Relaxed structures: As2S3

The amount of Sn in As2S3 was varied, by putting it in place of one As atom (3-fold site) in cells of 30, 20 and 10 atoms. In each cell the atoms and the lattice relaxed.

Sn substituting for As (3-fold site) in As2S3 (C2/m), 8.33% Sn, relaxed in r2SCAN+D3(BJ) (our DFT code):
30
Lattice="6.6402 -5.3533 -0.0788 -6.6402 -5.3533 0.0788 0.78 0 -9.2162" pbc="T T T"
S -1.056 -5.353 -8.909
S -1.088 -8.928 -8.798
S -1.088 -1.778 -8.798
As -3.303 -5.353 -8.01
As 3.392 -7.111 -7.89
As 3.392 -3.595 -7.89
S -5.599 -5.353 -6.601
S 0.993 -7.27 -6.527
S 0.993 -3.436 -6.527
S 4.137 -5.353 -6.304
S -2.583 -7.152 -6.14
S -2.583 -3.554 -6.14
As 1.928 -8.968 -5.363
As 1.928 -1.739 -5.363
Sn 1.958 -5.353 -4.947
As -1.173 -8.937 -3.948
As -1.162 -5.353 -3.922
As -1.173 -1.77 -3.948
S 3.369 -7.156 -3.152
S 3.369 -3.551 -3.152
S -3.227 -5.353 -2.977
S 6.426 -5.353 -2.795
S -0.212 -7.153 -2.703
S -0.212 -3.553 -2.703
As -2.644 -7.118 -1.201
As 4.014 -5.353 -1.153
As -2.644 -3.589 -1.201
S 1.851 -8.965 -0.415
S 1.851 -1.742 -0.415
S 1.85 -5.353 -0.349

Sn substituting for As (3-fold site) in As2S3 (C2/m), 8.33% Sn, relaxed in rVV10 (our DFT code):
30
Lattice="6.6126 -5.5049 -0.1614 -6.6126 -5.5049 0.1614 0.8899 0 -9.3445" pbc="T T T"
S -0.879 -5.505 -8.988
S -0.908 -9.185 -8.926
S -0.908 -1.825 -8.926
As 3.475 -7.305 -8.051
As -3.194 -5.505 -8.051
As 3.475 -3.705 -8.051
S 1.039 -7.498 -6.688
S 1.039 -3.511 -6.688
S -5.513 -5.505 -6.619
S 4.245 -5.505 -6.403
S -2.451 -7.35 -6.126
S -2.451 -3.66 -6.126
As 1.985 -9.211 -5.433
As 1.985 -1.799 -5.433
Sn 1.985 -5.505 -5.088
As -1.12 -9.183 -3.991
As -1.159 -5.505 -3.984
As -1.12 -1.827 -3.991
S 3.349 -7.356 -3.245
S 3.349 -3.654 -3.245
S -3.254 -5.505 -3.007
S 6.445 -5.505 -2.867
S -0.159 -7.349 -2.725
S -0.159 -3.661 -2.725
As 4.036 -5.505 -1.256
As -2.595 -7.318 -1.166
As -2.595 -3.692 -1.166
S 1.807 -9.215 -0.421
S 1.796 -5.505 -0.36
S 1.807 -1.795 -0.421

Sn substituting for As (3-fold site) in As2S3 (C2/m), 8.33% Sn, relaxed in r2SCAN+rVV10 (our DFT code):
30
Lattice="6.6573 -5.3605 -0.0732 -6.6573 -5.3605 0.0732 0.7742 0 -9.2223" pbc="T T T"
S -1.068 -5.36 -8.916
S -1.098 -8.938 -8.808
S -1.098 -1.783 -8.808
As -3.318 -5.36 -8.016
As 3.395 -7.122 -7.893
As 3.395 -3.599 -7.893
S -5.618 -5.36 -6.605
S 0.992 -7.279 -6.529
S 0.992 -3.442 -6.529
S 4.145 -5.36 -6.301
S -2.597 -7.162 -6.146
S -2.597 -3.559 -6.146
As 1.93 -8.979 -5.361
As 1.93 -1.742 -5.361
Sn 1.963 -5.36 -4.949
As -1.184 -8.947 -3.959
As -1.184 -1.774 -3.959
As -1.17 -5.36 -3.928
S 3.374 -7.164 -3.149
S 3.374 -3.557 -3.149
S -3.239 -5.36 -2.984
S 6.437 -5.36 -2.801
S -0.218 -7.162 -2.707
S -0.218 -3.559 -2.707
As -2.652 -7.127 -1.204
As 4.024 -5.36 -1.155
As -2.652 -3.593 -1.204
S 1.856 -8.976 -0.41
S 1.856 -1.745 -0.41
S 1.858 -5.36 -0.349

Sn substituting for As (3-fold site) in As2S3 (C2/m), 8.33% Sn, relaxed in LDA (CP2K):
30
Lattice="6.3156 -5.3424 -0.1202 -6.3156 -5.3424 0.1202 0.8041 0 -8.8093" pbc="T T T"
S -0.825 -8.91 -8.49
S -0.804 -5.342 -8.479
S -0.825 -1.775 -8.49
As 3.249 -7.13 -7.608
As 3.249 -3.555 -7.608
As -3.048 -5.342 -7.531
S 0.973 -7.283 -6.352
S 0.973 -3.402 -6.352
S -5.295 -5.342 -6.214
S 4.061 -5.342 -5.845
S -2.298 -7.114 -5.724
S -2.298 -3.57 -5.724
As 1.864 -8.935 -4.978
As 1.864 -1.75 -4.978
Sn 1.764 -5.342 -4.78
As -1.14 -8.926 -3.933
As -1.14 -1.758 -3.933
As -1.087 -5.342 -3.843
S 3.097 -7.156 -3.033
S 3.097 -3.528 -3.033
S -3.215 -5.342 -2.876
S 6.097 -5.342 -2.701
S -0.201 -7.122 -2.526
S -0.201 -3.563 -2.526
As 3.91 -5.342 -1.265
As -2.394 -7.116 -1.188
As -2.394 -3.569 -1.188
S 1.685 -8.904 -0.323
S 1.659 -5.342 -0.295
S 1.685 -1.781 -0.323

Sn substituting for As (3-fold site) in As2S3 (C2/m), 12.5% Sn, relaxed in r2SCAN+D3(BJ) (our DFT code):
20
Lattice="-6.5838 1.7794 0.0884 0.0318 7.231 -0.0239 0.7796 -3.5822 -9.1818" pbc="T T T"
S -0.991 1.811 -8.982
S -1.023 -1.735 -8.748
As -3.348 1.862 -7.967
As -3.118 -1.718 -7.629
S -5.486 1.938 -6.559
S -5.547 5.385 -6.404
S -2.389 -0.027 -6.156
S -2.496 3.69 -6.072
As -4.662 3.647 -5.253
Sn -4.553 0.059 -4.855
As -1.164 1.788 -3.975
As -1.149 5.39 -4.01
S -3.287 1.8 -3.151
S -3.258 5.457 -3.081
S -0.231 -0.03 -2.754
S -0.248 3.578 -2.739
As -2.655 7.09 -1.28
As -2.576 3.54 -1.011
S -4.763 7.119 -0.356
S -4.78 3.638 -0.189

Sn substituting for As (3-fold site) in As2S3 (C2/m), 12.5% Sn, relaxed in rVV10 (our DFT code):
20
Lattice="-6.5809 1.8102 0.1896 0.0468 7.4106 -0.0277 0.9126 -3.6658 -9.3282" pbc="T T T"
S -0.799 1.86 -9.056
S -0.842 -1.789 -8.867
As -3.205 1.906 -8.041
As -3.01 -1.756 -7.732
S -5.427 1.999 -6.621
S -5.481 5.489 -6.501
S -2.267 -0.048 -6.168
S -2.367 3.759 -6.091
As -4.586 3.734 -5.275
Sn -4.528 0.05 -4.918
As -1.091 1.835 -3.99
As -1.102 5.526 -4.04
S -3.264 1.848 -3.132
S -3.249 5.581 -3.082
S -0.161 -0.031 -2.741
S -0.168 3.654 -2.719
As -2.591 7.288 -1.235
As -2.52 3.639 -1.017
S -4.765 7.296 -0.291
S -4.791 3.707 -0.145

Sn substituting for As (3-fold site) in As2S3 (C2/m), 12.5% Sn, relaxed in r2SCAN+rVV10 (our DFT code):
20
Lattice="-6.6003 1.7813 0.0812 0.0312 7.2365 -0.0239 0.7717 -3.5849 -9.1822" pbc="T T T"
S -1.005 1.815 -8.977
S -1.036 -1.739 -8.76
As -3.36 1.862 -7.964
As -3.14 -1.719 -7.643
S -5.508 1.937 -6.559
S -5.564 5.389 -6.413
S -2.403 -0.026 -6.162
S -2.511 3.688 -6.077
As -4.679 3.649 -5.255
Sn -4.569 0.057 -4.857
As -1.173 1.79 -3.98
As -1.162 5.395 -4.017
S -3.298 1.802 -3.15
S -3.271 5.459 -3.085
S -0.238 -0.03 -2.756
S -0.253 3.583 -2.742
As -2.661 7.105 -1.279
As -2.582 3.549 -1.021
S -4.774 7.129 -0.357
S -4.79 3.638 -0.195

Sn substituting for As (3-fold site) in As2S3 (C2/m), 12.5% Sn, relaxed in LDA (CP2K):
20
Lattice="-6.3267 1.7706 0.1715 0.0221 7.1616 -0.0011 0.8671 -3.5768 -8.7785" pbc="T T T"
S -0.758 -1.798 -8.432
S -0.736 1.784 -8.431
As -3.03 -1.798 -7.497
As -2.986 1.766 -7.412
S -5.274 1.873 -6.187
S -5.283 5.261 -6.19
S -2.198 0.024 -5.675
S -2.256 3.565 -5.661
As -4.441 3.568 -4.842
Sn -4.484 -0.027 -4.592
As -1.147 1.757 -3.96
As -1.022 5.358 -3.813
S -3.194 1.801 -2.888
S -3.205 5.357 -2.859
S -0.202 -0.008 -2.524
S -0.188 3.591 -2.482
As -2.387 7.143 -1.172
As -2.336 3.585 -1.112
S -4.635 3.563 -0.159
S -4.615 7.187 -0.194

Sn substituting for As (3-fold site) in As2S3 (C2/m), 25% Sn, relaxed in r2SCAN+D3(BJ) (our DFT code):
10
Lattice="0 -3.5697 0 -6.5734 1.7849 0.0746 0.7494 0 -9.5807" pbc="T T T"
S -1.002 -1.785 -9.216
As -3.402 -1.785 -7.941
S -5.493 -1.785 -6.77
S -2.411 0 -6.463
Sn -4.559 0 -5.092
As -1.223 -1.785 -4.378
S -3.333 -1.785 -3.468
S -0.252 0 -3.16
As -2.662 0 -0.908
S -4.784 0 -0.133

Sn substituting for As (3-fold site) in As2S3 (C2/m), 25% Sn, relaxed in rVV10 (our DFT code):
10
Lattice="0 -3.6711 0 -6.5906 1.8356 0.2068 0.9445 0 -9.5471" pbc="T T T"
S -0.781 -1.836 -9.16
As -3.226 -1.836 -7.908
S -5.428 -1.836 -6.75
S -2.26 0 -6.336
Sn -4.512 0 -5.05
As -1.122 -1.836 -4.193
S -3.3 -1.836 -3.303
S -0.161 0 -2.93
As -2.623 0 -0.942
S -4.817 0 -0.129

Sn substituting for As (3-fold site) in As2S3 (C2/m), 25% Sn, relaxed in r2SCAN+rVV10 (our DFT code):
10
Lattice="0 -3.5745 0 -6.5891 1.7872 0.0636 0.7352 0 -9.5722" pbc="T T T"
S -1.017 -1.787 -9.214
As -3.421 -1.787 -7.942
S -5.516 -1.787 -6.77
S -2.428 0 -6.461
Sn -4.58 0 -5.091
As -1.24 -1.787 -4.379
S -3.351 -1.787 -3.464
S -0.262 0 -3.161
As -2.664 0 -0.918
S -4.79 0 -0.142

Sn substituting for As (3-fold site) in As2S3 (C2/m), 25% Sn, relaxed in LDA (CP2K) (doubtful: it relaxed to a cell whose proportions differ from the given one's by over 8%):
10
Lattice="0 -3.589 0 -6.2991 1.7945 0.2106 0.9252 0 -8.794" pbc="T T T"
S -0.65 -1.795 -8.474
As -2.946 -1.795 -7.393
S -5.216 -1.795 -6.289
S -2.125 0 -5.658
Sn -4.464 0 -4.664
As -1.056 -1.795 -3.867
S -3.233 -1.795 -2.856
S -0.189 0 -2.488
As -2.378 0 -1.101
S -4.611 0 -0.129
